Relaxed structures: MoSi2

In MoSi2, every Mo atom was replaced by Nb or W. Each began in the structure of MoSi2, and the atoms and the lattice relaxed within its symmetry.

NbSi2 (I4/mmm), held on the lattice of MoSi2, relaxed in PBE (VASP):
{"group": "I4/mmm", "cell": {"a": 3.217, "c": 7.874}, "sites": [["Nb", "2a", 0, 0, 0], ["Si", "4e", 0, 0, 0.3315]]}
